Relaxed structures: Mg3TiRh4

Films of Mg3TiRh4 with (10-10) faces were cut to different thicknesses. Each has the bulk's composition, and bare surfaces. Indices refer to the conventional cell of the ordered crystal (R-3m). On the cubic axes of the simpler crystal in which Mg and Ti aren't told apart, (10-10) is of the type {211}. The in-plane lattice was held at the bulk's, and all atoms relaxed.

Mg3TiRh4 (R-3m), relaxed in PBEsol:
{"group": "R-3m", "cell": {"a": 4.35, "c": 21.174}, "sites": [["Mg", "3a", 0, 0, 0], ["Mg", "6c", 0, 0, 0.2521], ["Rh", "6c", 0, 0, 0.1275], ["Rh", "6c", 0, 0, 0.3789], ["Ti", "3b", 0, 0, 0.5]]}

The (10-10) surface of Mg3TiRh4 (R-3m), 3.8 Å film, relaxed in r2SCAN:
24
Lattice="4.3653 0 0 0 21.2521 0 0 0 15.5114" pbc="T T F"
Mg 2.183 6.869 6.029
Mg 2.183 12.661 6.02
Rh 2.183 10.017 6.214
Mg 2.183 1.658 6.42
Rh 2.183 4.33 6.675
Rh 2.183 15.442 6.97
Ti 2.183 17.822 7.125
Mg 0 8.751 7.158
Rh 2.183 20.396 7.228
Rh 0 11.46 7.404
Rh 0 6.052 7.585
Ti 0 3.542 7.756
Mg 0 14.168 7.756
Rh 0 1.032 7.926
Rh 0 16.876 8.107
Rh 2.183 7.94 8.284
Ti 2.183 10.514 8.387
Mg 0 19.586 8.353
Rh 2.183 12.894 8.541
Rh 2.183 2.754 8.836
Mg 2.183 5.426 9.092
Rh 2.183 18.319 9.298
Mg 2.183 0.215 9.482
Mg 2.183 15.675 9.491

The (10-10) surface of Mg3TiRh4 (R-3m), 3.8 Å film, relaxed in PBEsol:
24
Lattice="4.3496 0 0 0 21.1745 0 0 0 15.5114" pbc="T T F"
Mg 2.175 6.861 5.967
Mg 2.175 12.629 6
Rh 2.175 9.992 6.257
Mg 2.175 1.678 6.375
Rh 2.175 4.359 6.717
Rh 2.175 15.396 6.997
Ti 2.175 17.774 7.086
Mg 0 8.721 7.156
Rh 2.175 20.374 7.266
Rh 0 11.413 7.439
Rh 0 6.031 7.585
Ti 0 3.529 7.756
Mg 0 14.116 7.756
Rh 0 1.027 7.926
Rh 0 16.82 8.072
Rh 2.175 7.859 8.245
Ti 2.175 10.459 8.426
Mg 0 19.511 8.355
Rh 2.175 12.836 8.514
Rh 2.175 2.699 8.795
Mg 2.175 5.38 9.136
Rh 2.175 18.241 9.254
Mg 2.175 0.197 9.544
Mg 2.175 15.604 9.511

The (10-10) surface of Mg3TiRh4 (R-3m), 5.0 Å film, relaxed in r2SCAN:
32
Lattice="4.3653 0 0 0 21.2521 0 0 0 16.767" pbc="T T F"
Mg 2.183 12.564 6.359
Mg 2.183 1.717 6.548
Mg 2.183 6.97 6.504
Rh 2.183 15.571 6.484
Rh 2.183 9.95 6.608
Rh 2.183 20.286 6.613
Ti 2.183 17.867 6.688
Rh 2.183 4.317 6.888
Mg 0 8.82 7.498
Mg 0 14.258 7.626
Rh 0 11.595 7.651
Rh 0 16.937 7.701
Mg 0 19.597 7.707
Rh 0 6.18 7.848
Rh 0 0.976 7.851
Ti 0 3.61 7.947
Ti 2.183 10.558 8.82
Rh 2.183 7.988 8.919
Rh 2.183 13.192 8.916
Rh 2.183 2.573 9.116
Mg 2.183 15.823 9.06
Rh 2.183 18.483 9.066
Mg 2.183 21.163 9.141
Mg 2.183 5.348 9.269
Rh 0 9.851 9.879
Ti 0 17.554 10.079
Rh 0 4.219 10.159
Mg 0 12.451 10.219
Rh 0 15.135 10.154
Mg 0 7.198 10.263
Rh 0 19.85 10.283
Mg 0 1.604 10.408

The (10-10) surface of Mg3TiRh4 (R-3m), 5.0 Å film, relaxed in PBEsol:
32
Lattice="4.3496 0 0 0 21.1745 0 0 0 16.767" pbc="T T F"
Mg 2.175 12.534 6.352
Mg 2.175 1.732 6.512
Mg 2.175 6.95 6.485
Rh 2.175 15.527 6.505
Rh 2.175 9.932 6.629
Rh 2.175 20.247 6.642
Ti 2.175 17.823 6.691
Rh 2.175 4.325 6.922
Mg 0 8.781 7.466
Mg 0 14.205 7.61
Rh 0 11.548 7.676
Rh 0 16.876 7.703
Mg 0 19.522 7.699
Rh 0 0.977 7.848
Ti 0 3.585 7.929
Rh 0 6.153 7.864
Ti 2.175 10.532 8.838
Rh 2.175 7.964 8.903
Rh 2.175 13.14 8.919
Rh 2.175 2.569 9.091
Mg 2.175 15.769 9.068
Rh 2.175 18.415 9.064
Mg 2.175 21.086 9.157
Mg 2.175 5.335 9.301
Rh 0 9.791 9.845
Rh 0 4.184 10.138
Rh 0 15.044 10.125
Ti 0 17.468 10.077
Mg 0 7.166 10.282
Mg 0 12.384 10.255
Rh 0 19.764 10.262
Mg 0 1.582 10.415

The (10-10) surface of Mg3TiRh4 (R-3m), 6.3 Å film, relaxed in r2SCAN:
40
Lattice="4.3653 0 0 0 21.2521 0 0 0 18.0227" pbc="T T F"
Mg 2.183 1.733 6.258
Mg 2.183 12.552 6.42
Mg 2.183 7.117 6.479
Rh 2.183 4.348 6.636
Rh 2.183 15.556 6.556
Rh 2.183 20.274 6.639
Ti 2.183 17.856 6.747
Rh 2.183 9.945 6.752
Rh 0 1.075 7.601
Ti 0 3.614 7.733
Rh 0 6.15 7.699
Rh 0 11.558 7.713
Mg 0 14.262 7.705
Mg 0 8.843 7.784
Rh 0 16.974 7.786
Mg 0 19.628 7.806
Rh 2.183 2.658 8.911
Mg 2.183 0 9.011
Mg 2.183 5.37 8.966
Ti 2.183 10.626 9.011
Rh 2.183 13.265 8.962
Rh 2.183 7.987 9.061
Mg 2.183 15.882 9.056
Rh 2.183 18.595 9.111
Mg 0 1.624 10.217
Rh 0 4.278 10.236
Mg 0 12.409 10.239
Mg 0 6.99 10.318
Rh 0 9.695 10.31
Rh 0 15.103 10.323
Ti 0 17.638 10.289
Rh 0 20.177 10.421
Ti 2.183 3.396 11.276
Rh 2.183 11.307 11.271
Rh 2.183 0.978 11.384
Rh 2.183 16.904 11.387
Rh 2.183 5.696 11.467
Mg 2.183 14.135 11.543
Mg 2.183 8.701 11.603
Mg 2.183 19.519 11.764

The (10-10) surface of Mg3TiRh4 (R-3m), 6.3 Å film, relaxed in PBEsol:
40
Lattice="4.3496 0 0 0 21.1745 0 0 0 18.0227" pbc="T T F"
Mg 2.175 1.733 6.231
Mg 2.175 12.526 6.421
Mg 2.175 7.094 6.455
Rh 2.175 4.339 6.648
Rh 2.175 15.501 6.58
Rh 2.175 20.222 6.654
Rh 2.175 9.92 6.768
Ti 2.175 17.808 6.763
Rh 0 1.071 7.593
Ti 0 3.599 7.733
Rh 0 6.112 7.687
Rh 0 11.513 7.729
Mg 0 14.212 7.711
Mg 0 8.806 7.762
Rh 0 16.913 7.79
Mg 0 19.558 7.813
Rh 2.175 2.646 8.898
Mg 2.175 0 9.011
Mg 2.175 5.35 8.962
Rh 2.175 7.963 9.043
Ti 2.175 10.587 9.011
Rh 2.175 13.212 8.979
Mg 2.175 15.824 9.06
Rh 2.175 18.528 9.124
Mg 0 1.616 10.21
Rh 0 4.261 10.233
Mg 0 6.962 10.311
Rh 0 9.661 10.293
Mg 0 12.368 10.26
Rh 0 15.063 10.336
Ti 0 17.575 10.29
Rh 0 20.103 10.429
Ti 2.175 3.367 11.26
Rh 2.175 11.254 11.255
Rh 2.175 0.952 11.369
Rh 2.175 5.674 11.443
Rh 2.175 16.835 11.375
Mg 2.175 8.648 11.602
Mg 2.175 14.08 11.567
Mg 2.175 19.442 11.792
